Nb4InC3 (P63/mmc)

The starting structure is that of Nb4AlC3 (P6_3/mmc), with Al replaced by In.

How was it computed?
The geometry is from PBEsol (GPAW, 550 eV cutoff) under symmetry constraints. Values from the machine-learned potential MACE-MPA-0 follow a separate relaxation.

Computing times, on virtual CPUs of a shared server
Method | k-points | One run
PBEsol (GPAW) | 11×11×1 | 2.3 min on 6 CPUs
r2SCAN (VASP) | 11×11×1 | not given
MACE-MPA-0 | n/a | under 1 s on 1 CPU
One run is the wall time to compute the 16-atom cell from scratch, at fixed geometry with those k-points, plus any analysis of its bands, orbitals and charges, which differs between methods.

The density of states is a broadened average over interpolated bands, and can be 20% or more from the value at the Fermi level itself. The formation energy's elemental references include diamond-cubic C. The k-mesh alone can make changes of about 3% in the density of states, so its trend here is hardly resolved.

Where are the atoms?
{"space_group": "P63/mmc (No. 194)", "abc_angstrom": [3.137, 3.137, 24.711], "angles": [90, 90, 120], "sites": [["C", "4f", 0.6667, 0.3333, 0.1053], ["C", "2a", 0, 0, 0], ["Nb", "4e", 0, 0, 0.152], ["Nb", "4f", 0.3333, 0.6667, 0.0535], ["In", "2c", 0.3333, 0.6667, 0.25]]}

What does the calculation predict?
Method | Formation energy (eV/atom) | Bulk modulus (GPa) | Density of states within 0.4 eV of E_F (states/eV per atom)
PBEsol | −0.643 | n/a | 0.27
MACE-MPA-0 | −0.527 | 226 | n/a

What is known of its stability?
At 0 K, MACE-MPA-0 finds no imaginary vibration in a supercell of 64 atoms.